Relaxed structures: AgAl

Films of AgAl with (11-20) faces were cut to different thicknesses. Each has the bulk's composition, and bare surfaces. The in-plane lattice was held at the bulk's, and all atoms relaxed.

AgAl (P-6m2), relaxed in PBE (Quantum ESPRESSO):
{"group": "P-6m2", "cell": {"a": 2.98, "c": 4.404}, "sites": [["Ag", "1d", "1/3", "2/3", 0.5], ["Al", "1a", 0, 0, 0]]}

The (11-20) surface of AgAl (P-6m2), 4.5 Å film, relaxed in PBE (Quantum ESPRESSO):
6
Lattice="4.4036 0 0 0 5.1611 0 0 0 15.9723" pbc="T T F"
Al 0 0.74 6.54
Ag 2.202 4.421 6.547
Ag 2.202 1.828 7.986
Al 0 3.333 7.986
Al 0 0.74 9.432
Ag 2.202 4.421 9.426

The (11-20) surface of AgAl (P-6m2), 5.9 Å film, relaxed in PBE (Quantum ESPRESSO):
8
Lattice="4.4036 0 0 0 5.1611 0 0 0 17.4585" pbc="T T F"
Ag 2.202 4.421 6.642
Al 0 0.738 6.81
Al 0 3.328 7.733
Ag 2.202 1.834 7.859
Ag 2.202 4.415 9.599
Al 0 0.748 9.726
Al 0 3.319 10.648
Ag 2.202 1.841 10.817

The (11-20) surface of AgAl (P-6m2), 7.4 Å film, relaxed in PBE (Quantum ESPRESSO):
10
Lattice="4.4036 0 0 0 5.1611 0 0 0 18.9446" pbc="T T F"
Al 0 0.763 6.601
Ag 2.202 4.402 6.582
Ag 2.202 1.789 7.923
Al 0 3.383 7.89
Al 0 0.808 9.472
Ag 2.202 4.324 9.472
Ag 2.202 1.789 11.022
Al 0 3.383 11.055
Al 0 0.763 12.343
Ag 2.202 4.402 12.363

The (11-20) surface of AgAl (P-6m2), 8.9 Å film, relaxed in PBE (Quantum ESPRESSO):
12
Lattice="4.4036 0 0 0 5.1611 0 0 0 20.4308" pbc="T T F"
Al 0 0.759 6.643
Ag 2.202 4.41 6.625
Ag 2.202 1.802 7.912
Al 0 3.362 7.876
Al 0 0.829 9.523
Ag 2.202 4.322 9.498
Ag 2.202 1.741 10.933
Al 0 3.41 10.908
Ag 2.202 4.382 12.518
Al 0 0.781 12.555
Ag 2.202 1.829 13.805
Al 0 3.339 13.788
